Relaxed structures: BaW2O6

In BaW2O6, one W atom in 8 was replaced by V, Mn or Nb. All runs used one cell of 36 atoms, in which the atoms and the lattice relaxed.

V substituting for W in BaW2O6 (C2/m), 1 in 8, spin-polarized, relaxed in r2SCAN:
36
Lattice="-2.7804 4.4124 5.8834 -2.7804 -4.4124 5.8834 10.4516 0 0.0006" pbc="T T T"
O 8.408 -0.019 1.498
O 3.25 -0.002 1.652
V 2.529 -1.262 2.942
W 7.755 -1.237 2.942
W 2.529 1.199 2.942
W 7.755 1.167 2.942
O 1.456 -2.715 3.984
O 6.708 -2.669 4.008
O -1.04 -1.618 3.981
O -1.074 1.599 4.014
O 4.053 1.676 4.031
O 6.659 2.619 4.019
O 1.451 2.679 4.025
O 4.132 -1.609 4.09
O 1.808 -0.002 4.232
O 7.102 -0.019 4.387
Ba -0.196 -0.029 5.98
Ba 5.069 0.049 5.999
O -1.775 -2.736 7.737
O 6.071 -1.793 7.749
O 0.827 -1.733 7.742
O -2.315 0.014 7.718
O -1.854 2.803 7.677
O 3.352 -2.814 7.753
O 2.946 -0.017 7.754
O 0.822 1.698 7.784
O 6.021 1.743 7.76
O 3.318 2.794 7.786
W -2.784 1.606 8.735
W 2.392 -1.496 8.765
W -2.894 -1.496 8.885
W 2.281 1.606 8.915
O -3.448 -0.017 9.896
O 1.812 0.014 9.933
Ba -0.307 -0.029 11.67
Ba 4.88 0.049 11.652

V substituting for W in BaW2O6 (C2/m), 1 in 8, spin-polarized, relaxed in PBEsol:
36
Lattice="-2.7724 4.4105 5.827 -2.7724 -4.4105 5.827 10.3904 0 -0.0142" pbc="T T T"
O 8.397 -0.019 1.5
O 3.254 -0.014 1.624
W 7.705 -1.257 2.901
V 2.51 -1.24 2.908
W 2.51 1.191 2.908
W 7.705 1.193 2.901
O 1.464 -2.705 3.97
O 6.67 -2.685 3.957
O -1.057 -1.607 3.965
O 4.077 -1.595 4.027
O -1.088 1.6 3.985
O 4.051 1.65 4
O 6.642 2.642 3.974
O 1.457 2.672 3.982
O 1.766 -0.014 4.193
O 7.014 -0.019 4.302
Ba -0.185 -0.02 5.92
Ba 4.999 0.031 5.936
O -1.803 -2.761 7.643
O -2.302 0.014 7.628
O -1.829 2.815 7.616
O 3.336 -2.81 7.659
O 5.996 -1.768 7.655
O 0.791 -1.738 7.661
O 2.892 -0.009 7.655
O 0.784 1.705 7.673
O 5.968 1.725 7.673
O 3.305 2.803 7.678
W 2.348 -1.496 8.698
W -2.773 1.598 8.673
W -2.873 -1.496 8.773
W 2.248 1.598 8.797
O -3.417 -0.009 9.816
O 1.778 0.014 9.843
Ba 4.867 0.031 11.52
Ba -0.34 -0.02 11.55

Mn substituting for W in BaW2O6 (C2/m), 1 in 8, spin-polarized, relaxed in r2SCAN:
36
Lattice="-2.7903 4.534 5.7546 -2.7903 -4.534 5.7546 10.4864 0 -0.0008" pbc="T T T"
Ba 10.335 -0.071 0.12
Ba 5.486 0.015 0.085
O 8.098 0.006 1.721
O 3.26 0.197 1.763
Mn 2.537 -1.613 2.877
W 7.78 -1.604 2.877
W 2.537 1.392 2.877
W 7.78 1.567 2.877
O -1.078 -1.806 3.873
O -1.139 1.884 3.95
O 1.45 3.018 3.94
O 6.838 -2.678 4.043
O 4.197 -1.932 4.024
O 7.463 0.006 4.032
O 1.815 0.197 3.991
O 4.019 1.872 3.961
O 6.713 2.608 4.034
O 1.351 -3.052 4.061
Ba 5.226 -0.071 5.634
Ba -0.411 0.015 5.669
O -2.579 -0.017 7.215
O 0.933 1.482 7.448
O -1.735 -2.662 7.548
O 6.058 -1.926 7.474
O 5.932 1.856 7.464
O -1.913 2.602 7.485
O 3.423 -2.65 7.559
O 0.834 -1.516 7.569
O 3.362 2.728 7.636
O 3.495 0.005 7.71
W 2.333 -1.266 8.568
W -2.783 1.345 8.632
W 2.277 1.345 8.631
W -2.839 -1.266 8.695
O -4.001 0.005 9.553
O 2.073 -0.017 10.048

Mn substituting for W in BaW2O6 (C2/m), 1 in 8, spin-polarized, relaxed in PBEsol:
36
Lattice="-2.7752 4.5205 5.7117 -2.7752 -4.5205 5.7117 10.4122 0 -0.0093" pbc="T T T"
Ba 10.274 -0.061 0.119
Ba 5.425 0.005 0.1
O 8.051 0.005 1.693
O 3.231 0.153 1.743
W 7.723 -1.599 2.848
W 7.723 1.564 2.848
Mn 2.517 -1.603 2.852
W 2.517 1.381 2.852
O -1.071 -1.806 3.866
O -1.118 1.869 3.922
O 4.012 1.85 3.934
O 1.457 2.997 3.914
O 1.377 -3.041 4.038
O 6.766 -2.683 4.009
O 4.146 -1.87 3.957
O 7.395 0.005 4.003
O 1.802 0.153 3.961
O 6.663 2.626 4.002
Ba 5.172 -0.061 5.577
Ba -0.391 0.005 5.605
O -2.523 -0.002 7.16
O 6.008 -1.895 7.405
O 0.882 1.479 7.378
O 5.905 1.838 7.399
O -1.753 -2.67 7.483
O 3.377 -2.651 7.494
O 0.802 -1.524 7.502
O -1.887 2.65 7.459
O 3.441 0.008 7.613
O 3.33 2.714 7.551
W 2.302 -1.266 8.502
W 2.241 1.345 8.549
W -2.818 -1.266 8.626
W -2.758 1.345 8.579
O -3.957 0.008 9.515
O 2.006 -0.002 9.968

Nb substituting for W in BaW2O6 (C2/m), 1 in 8, relaxed in r2SCAN:
36
Lattice="-2.8542 4.4692 5.9667 -2.8542 -4.4692 5.9667 10.3384 0 -0.1892" pbc="T T T"
Ba 5.008 0.002 -0.015
Ba 0.147 -0.012 0.06
O 8.339 0.002 1.504
O 2.903 0.057 1.756
W 7.619 -1.277 2.818
W 7.619 1.274 2.818
Nb 2.45 -1.567 2.912
W 2.45 1.536 2.912
O 6.648 -2.855 3.893
O 6.631 2.831 3.916
O 1.331 -2.748 4.044
O 4.029 -1.842 4.032
O -1.177 -1.665 3.991
O -1.178 1.679 4
O 4.012 1.793 3.975
O 1.413 2.8 3.985
O 6.899 0.002 4.132
O 1.996 0.057 4.069
Ba -0.108 0.002 5.84
Ba 4.752 -0.012 5.765
O 2.773 -0.012 7.494
O -2.192 -0.007 7.603
O 5.753 -1.638 7.686
O 5.736 1.614 7.709
O 0.714 1.722 7.747
O 3.223 -2.79 7.791
O -1.966 -2.676 7.816
O 0.632 -1.669 7.807
O -1.984 2.627 7.76
O 3.222 2.804 7.801
W -3.042 1.265 8.818
W -3.06 -1.271 8.853
W 2.252 -1.271 8.906
W 2.233 1.265 8.94
O 1.383 -0.007 10.155
O -3.581 -0.012 10.265

Nb substituting for W in BaW2O6 (C2/m), 1 in 8, relaxed in PBEsol:
36
Lattice="-2.848 4.461 5.907 -2.848 -4.461 5.907 10.3057 0 -0.192" pbc="T T T"
Ba 4.996 0.001 -0.015
Ba 0.141 -0.013 0.06
O 8.307 0.002 1.471
O 2.895 0.052 1.721
W 7.594 -1.282 2.785
W 7.594 1.276 2.785
Nb 2.441 -1.561 2.881
W 2.441 1.529 2.881
O 6.636 -2.849 3.855
O 4.007 1.781 3.938
O 6.619 2.824 3.88
O 1.331 -2.748 4.015
O 4.022 -1.827 3.994
O -1.161 -1.659 3.958
O 1.986 0.052 4.042
O -1.164 1.674 3.969
O 1.41 2.8 3.954
O 6.88 0.002 4.1
Ba 4.741 -0.013 5.703
Ba -0.115 0.001 5.778
O 2.777 -0.01 7.408
O -2.196 -0.006 7.507
O 5.72 -1.637 7.598
O 5.703 1.612 7.623
O 3.197 -2.787 7.701
O -1.974 -2.68 7.732
O 0.623 -1.661 7.716
O 0.703 1.713 7.655
O -1.989 2.634 7.676
O 3.194 2.802 7.712
W -3.033 1.268 8.732
W -3.053 -1.272 8.766
W 2.239 -1.272 8.811
W 2.219 1.268 8.845
O 1.381 -0.006 10.07
O -3.592 -0.01 10.169
